Tetragonal RuGe2 from first principles

RuGe2 was derived from RuAl2 (I4/mmm) by replacing Al by Ge.

The geometry is from PBEsol (VASP, 500 eV cutoff) under symmetry constraints. Values from the machine-learned potential MACE-MPA-0 and r2SCAN (VASP) follow a separate relaxation.

Computing times, on virtual CPUs of a shared server
Method | k-points | One run
PBEsol (VASP) | 12×12×12 | 2.5 min on 1 CPU
r2SCAN (VASP) | 12×12×12 | 3.9 min on 1 CPU
MACE-MPA-0 | n/a | under 1 s on 1 CPU
One run is the wall time to compute the 3-atom cell from scratch, at fixed geometry with those k-points, plus any analysis of its bands, orbitals and charges, which differs between methods.

A machine-learned potential finds that this structure, once disturbed, distorts and gains at least 286 meV per atom. The density of states is a broadened average over interpolated bands, and can be 20% or more from the value at the Fermi level itself. The Fermi velocity is from interpolated bands, which at times puts it 10 to 20% too low. The spins were started parallel, and another order may lie lower.

The crystal is tetragonal (I4/mmm). Its primitive cell in JSON:
{"lattice_angstrom": [[0.0, -3.2889, 0.0], [-3.2889, 0.0, 0.0], [1.6444, -1.6444, -4.0923]], "species": ["Ge", "Ge", "Ru"], "fractional": [[0.6606, 0.3394, 0.6788], [0.3394, 0.6606, 0.3212], [0.0, 0.0, 0.0]]}

At 0 K, PBEsol finds it unstable against strain, though PBEsol in the program Quantum ESPRESSO finds no imaginary vibration at the zone centre.

Property | PBEsol | MACE-MPA-0 | r2SCAN
Formation energy (eV/atom) | −0.019 | −0.005 | 0.113
Spin moment per atom (μB) | 0.08 | n/a | 0.25
Volume per atom (Å³) | 14.76 | 15.34 | 15.09
Density of states at E_F (states/eV per atom) | 0.93 | n/a | 0.69
Highest phonon at Γ (cm⁻¹) | 238 | 200 | n/a
Mean Fermi velocity (10⁵ m/s) | 3.8 | n/a | 4.7

It has no band gap in PBEsol, and the states at the Fermi level are mainly Ru d.